Computed properties of CrFe2Ni9 (P4/mmm)

CrFe2Ni9 was built from CrCo2Ni9 (P4/mmm) by replacing Co by Fe.

The geometry is from PBEsol (VASP, 500 eV cutoff) under symmetry constraints. Single-point runs followed with the hybrid HISS (our DFT code). Values from the machine-learned potential MACE-MPA-0 follow a separate relaxation.

Computing times, on virtual CPUs of a shared AMD EPYC server
Method | k-points | One run
PBEsol (VASP) | 9×9×3 | not given
MGGAC (VASP) | 9×9×3 | not given
r2SCAN (our DFT code) | 9×9×3 | 1.8 min on 2 CPUs
HISS (our DFT code) | 9×9×3 | 56 s on 16 CPUs
MACE-MPA-0 | n/a | under 1 s on 1 CPU
One run is the wall time to compute the 12-atom cell from scratch, at fixed geometry with those k-points, plus any analysis of its bands, orbitals and charges, which differs between methods.

The anisotropy is the energy with the spins across an axis, as a mean over such directions, less that with them along it. Here that axis is the crystal's main axis of symmetry. It is the spin-orbit part alone, with no dipolar or shape energy, for a perfectly ordered crystal at 0 K, from the magnetic force theorem on a finer k-mesh than the one listed (in the first method, 19×19×6). In tests on 17 metals, PBEsol gave the measured sign for 16, but came within a factor of two for only 10. HISS tends to make a metal's bands too wide and its moments too large, so a GGA is often nearer to measurement. HISS is a doubly range-separated hybrid on PBE, with exact exchange only at middle range. The spins were started parallel, and another order may lie lower.

The crystal is tetragonal, P4/mmm (No. 123), with a = 3.486 Å, c = 10.490 Å. Its sites are Cr 1a (0, 0, 0); Fe 2g (0, 0, 0.3339); Ni 1c (1/2, 1/2, 0), 2e (0, 1/2, 1/2), 2h (1/2, 1/2, 0.3334), 4i (0, 1/2, 0.1663).

Property | Method and value
Formation energy (eV/atom) | PBEsol gives −0.047, MACE-MPA-0 gives −0.057
Spin moment per atom (μB) | PBEsol gives 0.96, HISS gives 1.40
Volume per atom (Å³) | PBEsol gives 10.62, MACE-MPA-0 gives 11.20
Magnetocrystalline anisotropy (positive for an easy axis), in meV/atom | PBEsol gives 0.023

It has no band gap in PBEsol, and the states at the Fermi level are mainly Ni d. It has none in HISS either.

At 0 K, PBEsol in our DFT code finds no imaginary vibration at the zone centre.